Computed properties of Mg3CdN2I2 (Cmm2)

The starting structure is that of CdZn3Se4 (P-43m), with Zn replaced by Mg and Se replaced by equal parts of N and I in one ordered arrangement.

Method
Structure relaxed by PBEsol in the program VASP. Also run on that structure: the hybrid HSE06@PBE (GPAW). Relaxed separately: the machine-learned potential PET-OMat-S.

Computing times, on virtual CPUs of a shared server
Method | k-points | One run
PBEsol (VASP) | 5×5×4 | not given
r2SCAN (VASP) | 5×5×4 | not given
HSE06@PBE (GPAW) | 3×3×3 | 97 s on 4 CPUs
PET-OMat-S | n/a | under 1 s on 1 CPU
One run is the wall time to compute the 8-atom cell from scratch, at fixed geometry with those k-points, plus any analysis of its bands, orbitals and charges, which differs between methods.

The HSE06@PBE k-mesh misses a band edge, which was reached by a step of 0.09 eV along the PBEsol bands. Spin-orbit coupling is left out of the properties listed below, though the crystal holds I. The formation energy's elemental references include the I2 molecule. A review of the runs doubts the band gap from HSE06@PBE (GPAW), as the step to a band edge, which was taken from another method's bands, may not hold here.

Properties
Property | Method and value
Band gap (eV) | PBEsol gives 0.97, HSE06@PBE gives 1.66
Formation energy (eV/atom) | PBEsol gives −0.579, PET-OMat-S gives −0.531
Volume per atom (Å³) | PBEsol gives 22.03, PET-OMat-S gives 22.96
Bulk modulus (GPa) | PBEsol gives 56, PET-OMat-S gives 49
Harmonic-mean electron mass (m_e) | PBEsol gives 0.262

In PBEsol the gap is indirect; the valence edge is mainly I p. Local-orbital PBE+D3(BJ) in the program CP2K has no result, as it failed a test of convergence.

Stability
At 0 K, PBEsol finds no imaginary vibration at the zone centre.

Structure
data_Mg3CdN2I2
_symmetry_space_group_name_H-M 'Cmm2'
_symmetry_Int_Tables_number 35
_cell_length_a 7.445
_cell_length_b 7.616
_cell_length_c 6.216
_cell_angle_alpha 90
_cell_angle_beta 90
_cell_angle_gamma 90
loop_
_atom_site_label
_atom_site_fract_x
_atom_site_fract_y
_atom_site_fract_z
N1 0 0.2658 0.7454
Mg1 0 0.5 0.9048
Mg2 0.25 0.25 0.6081
Cd1 0 0 0.8644
I1 0.2482 0 0.2619